Relaxed structures: ZrSn3S4Se4

In ZrSn3S4Se4, one S atom in 8 (next to 2 Sn and 1 Zr) was replaced by Br, Te or I. All runs used one cell of 24 atoms, in which the atoms and the lattice relaxed.

ZrSn3S4Se4 (C2/m), relaxed in HSEsol (VASP):
{"group": "C2/m", "cell": {"a": 12.898, "b": 7.403, "c": 7.581, "beta": 125.91}, "sites": [["S", "4i", 0.2436, 0.5, 0.7262], ["S", "4i", 0.2439, 0.5, 0.2571], ["Se", "8j", 0.0054, 0.2418, 0.754], ["Sn", "2d", 0, 0.5, 0.5], ["Sn", "4f", 0.25, 0.25, 0.5], ["Zr", "2b", 0, 0.5, 0]]}

Br substituting for S (next to 2 Sn and 1 Zr) in ZrSn3S4Se4 (C2/m), 1 in 8, relaxed in r2SCAN (our DFT code):
24
Lattice="0 -7.581 0 -6.633 3.7905 0.1004 -4.2298 0 -12.3309" pbc="T T T"
S -8.687 0 -10.87
Se -5.325 -5.718 -10.751
S -8.531 -3.791 -10.784
Se -5.325 -1.863 -10.751
Sn -6.452 -3.791 -9.226
Br -4.178 0 -7.788
S -4.431 -3.791 -7.577
Se -7.629 -1.872 -7.63
Se -7.629 1.872 -7.63
Sn -5.502 -5.602 -6.039
Zr -8.631 -3.791 -5.971
Sn -5.502 -1.979 -6.039
Se -3.237 -5.679 -4.622
Se -3.237 -1.902 -4.622
S -6.443 0 -4.641
S -6.579 -3.791 -4.546
Sn -4.403 0 -3.004
Se -5.547 -1.938 -1.502
S -2.334 0 -1.452
Se -5.547 1.938 -1.502
S -2.201 -3.791 -1.387
Zr -0.013 -3.791 -0.03
Sn -3.323 -1.894 0.048
Sn -3.323 1.894 0.048

Br substituting for S (next to 2 Sn and 1 Zr) in ZrSn3S4Se4 (C2/m), 1 in 8, relaxed in PBEsol (our DFT code):
24
Lattice="0 -7.494 0 -6.5406 3.747 0.0822 -4.203 0 -12.2164" pbc="T T T"
S -8.617 0 -10.753
Se -5.253 -5.682 -10.655
S -8.482 -3.747 -10.685
Se -5.253 -1.812 -10.655
Sn -6.389 -3.747 -9.156
Br -4.118 0 -7.728
Se -7.578 -1.83 -7.575
Se -7.578 1.83 -7.575
S -4.353 -3.747 -7.532
Sn -5.435 -5.551 -6.012
Sn -5.435 -1.943 -6.012
Zr -8.49 -3.747 -5.887
Se -3.182 -5.583 -4.578
Se -3.182 -1.911 -4.578
S -6.402 0 -4.601
S -6.478 -3.747 -4.468
Sn -4.358 0 -2.982
Se -5.509 -1.95 -1.507
S -2.274 0 -1.463
Se -5.509 1.95 -1.507
S -2.163 -3.747 -1.417
Zr -0.018 -3.747 -0.038
Sn -3.281 -1.872 0.038
Sn -3.281 1.872 0.038

Te substituting for S (next to 2 Sn and 1 Zr) in ZrSn3S4Se4 (C2/m), 1 in 8, relaxed in r2SCAN (our DFT code):
24
Lattice="0 -7.5899 0 -6.668 3.7949 0.0542 -4.3414 0 -12.3751" pbc="T T T"
Sn -7.76 -1.878 -12.307
Sn -7.76 1.878 -12.307
S -8.926 0 -10.945
Se -5.529 -5.708 -10.812
S -8.695 -3.795 -10.836
Se -5.529 -1.882 -10.812
Sn -6.631 -3.795 -9.22
Te -4.162 0 -7.946
S -4.511 -3.795 -7.702
Se -7.737 -1.899 -7.624
Se -7.737 1.899 -7.624
Sn -5.433 -5.705 -6.238
Sn -5.433 -1.885 -6.238
Zr -8.614 -3.795 -5.813
S -6.416 -3.795 -4.687
S -6.409 0 -4.683
Se -3.25 -5.653 -4.572
Se -3.25 -1.937 -4.572
Sn -4.442 0 -3.063
Se -5.602 -1.946 -1.536
Se -5.602 1.946 -1.536
S -2.294 -3.795 -1.4
S -2.438 0 -1.448
Zr -0.122 -3.795 -0.119

Te substituting for S (next to 2 Sn and 1 Zr) in ZrSn3S4Se4 (C2/m), 1 in 8, relaxed in PBEsol (our DFT code):
24
Lattice="0 -7.5116 0 -6.5553 3.7558 0.0431 -4.2874 0 -12.247" pbc="T T T"
Sn -7.661 -1.849 -12.165
Sn -7.661 1.849 -12.165
S -8.84 0 -10.814
Se -5.416 -5.666 -10.697
S -8.621 -3.756 -10.705
Se -5.416 -1.845 -10.697
Sn -6.529 -3.756 -9.136
Te -4.031 0 -7.934
S -4.394 -3.756 -7.652
Se -7.66 -1.864 -7.541
Se -7.66 1.864 -7.541
Sn -5.331 -5.651 -6.188
Sn -5.331 -1.861 -6.188
Zr -8.452 -3.756 -5.717
S -6.288 -3.756 -4.603
S -6.341 0 -4.639
Se -3.17 -5.561 -4.518
Se -3.17 -1.95 -4.518
Sn -4.382 0 -3.026
Se -5.551 -1.967 -1.533
Se -5.551 1.967 -1.533
S -2.28 -3.756 -1.434
S -2.37 0 -1.45
Zr -0.149 -3.756 -0.177

Te substituting for S (next to 2 Sn and 1 Zr) in ZrSn3S4Se4 (C2/m), 1 in 8, relaxed in HSEsol (VASP):
24
Lattice="0 -7.4802 0 -6.5838 3.7401 0.0487 -4.2952 0 -12.1944" pbc="T T T"
Sn -7.668 -1.854 -12.134
Sn -7.668 1.854 -12.134
S -8.816 0 -10.778
S -8.59 -3.74 -10.678
Se -5.463 -5.64 -10.646
Se -5.463 -1.84 -10.646
Sn -6.556 -3.74 -9.081
Te -4.105 0 -7.841
S -4.459 -3.74 -7.592
Se -7.648 -1.858 -7.52
Se -7.648 1.858 -7.52
Sn -5.373 -5.628 -6.155
Sn -5.373 -1.853 -6.155
Zr -8.515 -3.74 -5.734
S -6.328 -3.74 -4.613
S -6.334 0 -4.621
Se -3.217 -5.555 -4.502
Se -3.217 -1.925 -4.502
Sn -4.389 0 -3.023
Se -5.533 -1.931 -1.52
Se -5.533 1.931 -1.52
S -2.269 -3.74 -1.397
S -2.408 0 -1.431
Zr -0.121 -3.74 -0.104

I substituting for S (next to 2 Sn and 1 Zr) in ZrSn3S4Se4 (C2/m), 1 in 8, relaxed in r2SCAN (our DFT code):
24
Lattice="0 -7.5931 0 -6.6976 3.7966 0.0709 -4.3286 0 -12.3808" pbc="T T T"
Sn -7.725 -1.89 -12.338
Sn -7.725 1.89 -12.338
S -8.888 0 -10.955
Se -5.484 -5.713 -10.832
S -8.678 -3.797 -10.843
Se -5.484 -1.88 -10.832
Sn -6.582 -3.797 -9.264
I -4.194 0 -7.992
S -4.51 -3.797 -7.633
Se -7.725 -1.892 -7.624
Se -7.725 1.892 -7.624
Sn -5.538 -5.624 -6.101
Sn -5.538 -1.969 -6.101
Zr -8.647 -3.797 -5.892
S -6.485 0 -4.674
Se -3.282 -5.686 -4.635
S -6.567 -3.797 -4.56
Se -3.282 -1.907 -4.635
Sn -4.462 0 -3.028
Se -5.615 -1.945 -1.529
S -2.402 0 -1.463
Se -5.615 1.945 -1.529
S -2.261 -3.797 -1.402
Zr -0.065 -3.797 -0.088

I substituting for S (next to 2 Sn and 1 Zr) in ZrSn3S4Se4 (C2/m), 1 in 8, relaxed in PBEsol (our DFT code):
24
Lattice="0 -7.5065 0 -6.6063 3.7533 0.0533 -4.3007 0 -12.2563" pbc="T T T"
S -8.809 0 -10.833
Se -5.408 -5.676 -10.721
S -8.625 -3.753 -10.734
Se -5.408 -1.83 -10.721
Sn -6.518 -3.753 -9.184
I -4.125 0 -7.935
S -4.438 -3.753 -7.579
Se -7.679 -1.852 -7.558
Se -7.679 1.852 -7.558
Sn -5.482 -5.569 -6.062
Sn -5.482 -1.937 -6.062
Zr -8.522 -3.753 -5.813
Se -3.234 -5.59 -4.59
Se -3.234 -1.917 -4.59
S -6.449 0 -4.627
S -6.475 -3.753 -4.476
Sn -4.42 0 -3.004
Se -5.575 -1.96 -1.53
S -2.339 0 -1.479
Se -5.575 1.96 -1.53
S -2.21 -3.753 -1.429
Zr -0.055 -3.753 -0.087
Sn -3.346 -1.871 0.027
Sn -3.346 1.871 0.027
